Crystal record: AgBC4As4 (P-43m)

AgBC4As4 was derived from AgBC4N4 (P-43m) by replacing N by As.

The geometry is from HSE06 (VASP, 520 eV cutoff) under symmetry constraints. Single-point runs followed with G0W0@HSE06 (VASP). Values from r2SCAN (VASP) and the machine-learned potential SevenNet-0 follow a separate relaxation.

Computing times, on virtual CPUs of a shared Intel Xeon server
Method | k-points | One run
HSE06 (VASP) | 3×3×3 | 6.2 min on 4 CPUs
r2SCAN (VASP) | 4×4×4 | 2.5 min on 1 CPU
r2SCAN+D4 (VASP) | 4×4×4 | 3.5 min on 1 CPU
LMBJ (VASP) | 4×4×4 | 15 min on 1 CPU
HSE03 (VASP) | 3×3×3 | 2.9 min on 4 CPUs
G0W0@HSE06 (VASP) | 2×2×2 | 21 min on 16 CPUs
G0W0+BSE (VASP) | 4×4×4 | 18 min on 16 CPUs
SevenNet-0 | n/a | under 1 s on 1 CPU
One run is the wall time to compute the 10-atom cell from scratch, at fixed geometry with those k-points, plus any analysis of its bands, orbitals and charges, which differs between methods. Semilocal runs correct the energies, forces and stresses of HSE06 (VASP) and HSE03 (VASP) for a coarse k-mesh, and a single run's time leaves them out. The time of a method with +BSE in its name includes its semilocal bands and screening, but not the run whose gap it borrows.

A machine-learned potential finds that this structure, once disturbed, distorts and gains at least 285 meV per atom. The G0W0@HSE06 gap is rough, as its basis and k-mesh aren't fully converged. The formation energy's elemental references include diamond-cubic C. Optical values are for the mean permittivity over polarisations, from direct transitions, broadened by 0.1 eV or more, and lack excitons, local fields and phonons. They have a k-mesh of their own (10×10×10), which can leave them a few per cent off. For G0W0@HSE06 they come from the transitions of r2SCAN, all moved by the difference between the direct gaps, which can jump by a few tenths of an eV where that gap changes its k-point or its bands. For HSE06 they come from its own bands, often on a coarser mesh. The onset of absorption is not the band gap. In tests on known crystals, it was typically 23% too low in PBEsol and 8% too low in r2SCAN, but 9% too high with the hybrid HSE06. In tests on transparent crystals, the index at 589 nm was typically 11% too high in PBEsol and 6% too high in r2SCAN, and 3 or 4% off with the hybrid HSE06. In tests on known crystals, the index and extinction at 193 nm were typically 0.1 off, and at times 0.6. A method whose gap is too narrow can find absorption in a crystal that is really transparent at that wavelength. The HSE06 k-mesh is coarse, which can put its gap about 0.05 eV off.

The crystal is cubic, P-43m (No. 215), with a = 6.779 Å. Its sites are B 1b (1/2, 1/2, 1/2); C 4e (0.365, 0.365, 0.365); As 4e (0.225, 0.225, 0.225); Ag 1a (0, 0, 0). Ag has 4 As at 2.64 Å; B has 4 C at 1.59 Å.

Property | HSE06 | G0W0@HSE06 | r2SCAN | SevenNet-0
Band gap (eV) | 3.53 | 4.95 | 2.80 | n/a
Formation energy (eV/atom) | 1.258 | n/a | 1.210 | 1.307
Volume per atom (Å³) | 31.15 | n/a | 30.66 | 37.30
Onset of strong absorption (10 per μm), in eV | 3.67 | 5.01 | 2.95 | n/a
Reflectance at 589 nm (%) | 12.8 | 10.5 | 17.6 | n/a
Refractive index at 589 nm | 2.11 | 1.96 | 2.45 | n/a
Extinction coefficient at 193 nm | 0.98 | 1.27 | 0.53 | n/a

In HSE06 the gap is indirect. Excitons were added by the Bethe-Salpeter equation (G0W0+BSE, in VASP), on r2SCAN bands moved rigidly to the gap of G0W0@HSE06. In tests, such excitons' binding energies lay 10 to 90% above those of published calculations. The ions are held still. In a polar crystal their screening weakens the real binding, at times severalfold if it is well under 1 eV. The equation's k-mesh and limited bands can put its refractive index 5% off, or 10% near the absorption edge. Too narrow a borrowed gap puts the excitons too low by as much, and an index too high. In G0W0+BSE, the lowest direct exciton's binding energy is 1.50 eV, the lowest bright exciton's energy is 3.90 eV, the onset of strong absorption is 3.81 eV and the mean refractive index at 589 nm is 1.95. The binding energy counts from the smallest direct gap, and that exciton is dark or weak.

At 0 K, PBEsol in the program VASP finds it unstable, with imaginary vibration at the zone centre (down to 44i cm⁻¹). In HSE06 it is unstable against its elements.